Sr2CaSnSe4 (P2/m)

Sr2CaSnSe4 was built from Sr2CaSnTe4 (P2/m) by replacing Te by Se.

The geometry is from r2SCAN (our DFT code, 500 eV cutoff) under symmetry constraints. Single-point runs followed with the hybrid HSE06 (VASP). Values from PBEsol (our DFT code) and the machine-learned potential PET-MAD-S 1.6 follow a separate relaxation.

Computing times, on virtual CPUs of a shared AMD EPYC server
Method | k-points | One run
r2SCAN (our DFT code) | 3×5×3 | 38 s on 1 CPU
PBEsol (our DFT code) | 3×5×3 | 26 s on 1 CPU
rSCAN (GPAW) | 3×5×3 | not given
mTASK (VASP) | 3×5×3 | not given
HISS (our DFT code) | 2×3×2 | 50 s on 1 CPU
HSE06 (VASP) | 2×3×2 | not given
PET-MAD-S 1.6 | n/a | under 1 s on 1 CPU
One run is the wall time to compute the 8-atom cell from scratch, at fixed geometry with those k-points, plus any analysis of its bands, orbitals and charges, which differs between methods.

data_Sr2CaSnSe4
_symmetry_space_group_name_H-M 'P2/m'
_symmetry_Int_Tables_number 10
_cell_length_a 7.508
_cell_length_b 4.343
_cell_length_c 7.55
_cell_angle_alpha 90
_cell_angle_beta 109.43
_cell_angle_gamma 90
loop_
_atom_site_label
_atom_site_fract_x
_atom_site_fract_y
_atom_site_fract_z
Ca1 0.5 0.5 0
Sr1 0 0 0
Sr2 0 0.5 0.5
Sn1 0.5 0 0.5
Se1 0.739 0 0.2432
Se2 0.2584 0.5 0.2489

Sr has 6 Se at 3.10 to 3.13 Å; Ca has 6 Se at 3.01 to 3.02 Å; Sn has 6 Se at 3.05 Å.

At 0 K, r2SCAN finds no imaginary vibration at the zone centre.

Property | r2SCAN | HSE06 | PBEsol | PET-MAD-S 1.6
Band gap (eV) | 2.07 | 2.37 | 1.60 | n/a
Formation energy (eV/atom) | −1.843 | n/a | −1.634 | −1.855
Volume per atom (Å³) | 29.02 | n/a | 28.00 | 28.84
Mean static permittivity | n/a | n/a | 19.9 | n/a
Bulk modulus (GPa) | n/a | n/a | 49 | 48
Harmonic-mean hole mass (m_e) | 0.59 | n/a | 0.56 | n/a

In r2SCAN the gap is indirect; the valence edge is mainly Se p and Sn s; the conduction edge is mainly Sn p.